Relaxed structures: TiPtSn

One point defect at a time was put into TiPtSn: Sn vacancy; Pt vacancy; O interstitial. The perfect cell has 24 atoms. Its lattice was held, and the atoms relaxed.

A neutral Sn vacancy in TiPtSn (F-43m), 24-atom cell, relaxed in r2SCAN:
{"group": "F-43m", "cell": {"a": 12.377}, "sites": [["Pt", "16e", 0.1247, 0.1247, 0.6247], ["Pt", "16e", 0.1253, 0.1253, 0.1253], ["Sn", "4c", 0.25, 0.25, 0.25], ["Sn", "24f", 0, 0, 0.248], ["Ti", "4a", 0, 0, 0], ["Ti", "4b", 0, 0, 0.5], ["Ti", "24g", 0.0015, 0.25, 0.75]]}

A neutral Sn vacancy in TiPtSn (F-43m), 24-atom cell, relaxed in PBE:
{"group": "F-43m", "cell": {"a": 12.461}, "sites": [["Pt", "16e", 0.1252, 0.1252, 0.6252], ["Pt", "16e", 0.1253, 0.1253, 0.1253], ["Sn", "4c", 0.25, 0.25, 0.25], ["Sn", "24f", 0, 0, 0.2482], ["Ti", "4a", 0, 0, 0], ["Ti", "4b", 0, 0, 0.5], ["Ti", "24g", 0.0013, 0.25, 0.75]]}

A neutral Pt vacancy in TiPtSn (F-43m), 24-atom cell, relaxed in r2SCAN:
{"group": "F-43m", "cell": {"a": 12.377}, "sites": [["Pt", "4c", 0.25, 0.25, 0.25], ["Pt", "24f", 0, 0, 0.249], ["Sn", "16e", 0.1251, 0.1251, 0.3749], ["Sn", "16e", 0.1324, 0.1324, 0.8676], ["Ti", "16e", 0.1235, 0.1235, 0.1235], ["Ti", "16e", 0.127, 0.127, 0.627]]}

A neutral Pt vacancy in TiPtSn (F-43m), 24-atom cell, relaxed in PBE:
{"group": "F-43m", "cell": {"a": 12.461}, "sites": [["Pt", "4c", 0.25, 0.25, 0.25], ["Pt", "24f", 0, 0, 0.2486], ["Sn", "16e", 0.1253, 0.1253, 0.3747], ["Sn", "16e", 0.1336, 0.1336, 0.8664], ["Ti", "16e", 0.1232, 0.1232, 0.1232], ["Ti", "16e", 0.126, 0.126, 0.626]]}

A neutral O interstitial in TiPtSn (F-43m), 24-atom cell, relaxed in r2SCAN:
25
Lattice="0 6.1884 6.1884 6.1884 0 6.1884 6.1884 6.1884 0" pbc="T T T"
O 1.483 2.611 1.483
Ti 3.028 0.004 3.028
Sn 6.135 6.212 3.024
Sn 3.149 3.117 3.149
Pt 4.58 4.755 4.58
Pt 7.703 7.757 4.596
Sn 6.011 3.115 6.011
Ti 6.13 0.003 6.13
Sn 3.024 6.212 6.135
Ti 6.142 6.248 6.142
Sn 9.249 6.185 6.097
Sn 6.093 9.305 6.093
Ti 9.178 9.304 6.17
Ti 9.095 2.995 6.252
Pt 10.75 7.757 7.644
Pt 7.675 4.792 7.675
Pt 4.596 7.757 7.703
Pt 7.674 10.84 7.674
Ti 6.252 2.995 9.095
Sn 6.097 6.185 9.249
Ti 9.205 6.248 9.205
Ti 6.17 9.304 9.178
Sn 9.254 9.305 9.254
Pt 7.644 7.757 10.75
Pt 10.768 10.85 10.768

A neutral O interstitial in TiPtSn (F-43m), 24-atom cell, relaxed in PBE:
25
Lattice="0 6.2306 6.2306 6.2306 0 6.2306 6.2306 6.2306 0" pbc="T T T"
O 1.494 2.608 1.494
Ti 3.049 0.005 3.049
Sn 6.179 6.256 3.042
Sn 3.177 3.144 3.177
Pt 4.611 4.801 4.611
Pt 7.758 7.81 4.629
Sn 6.044 3.142 6.044
Sn 9.314 6.226 6.138
Sn 6.133 9.369 6.133
Ti 6.172 0.005 6.172
Sn 3.042 6.256 6.179
Ti 6.185 6.296 6.185
Ti 9.24 9.369 6.212
Ti 9.146 3.006 6.306
Pt 7.727 4.825 7.727
Pt 10.822 7.81 7.694
Pt 7.726 10.911 7.726
Pt 4.629 7.81 7.758
Ti 6.306 3.006 9.146
Ti 6.212 9.369 9.24
Sn 6.138 6.226 9.314
Ti 9.268 6.296 9.268
Sn 9.319 9.369 9.319
Pt 7.694 7.81 10.822
Pt 10.841 10.924 10.841
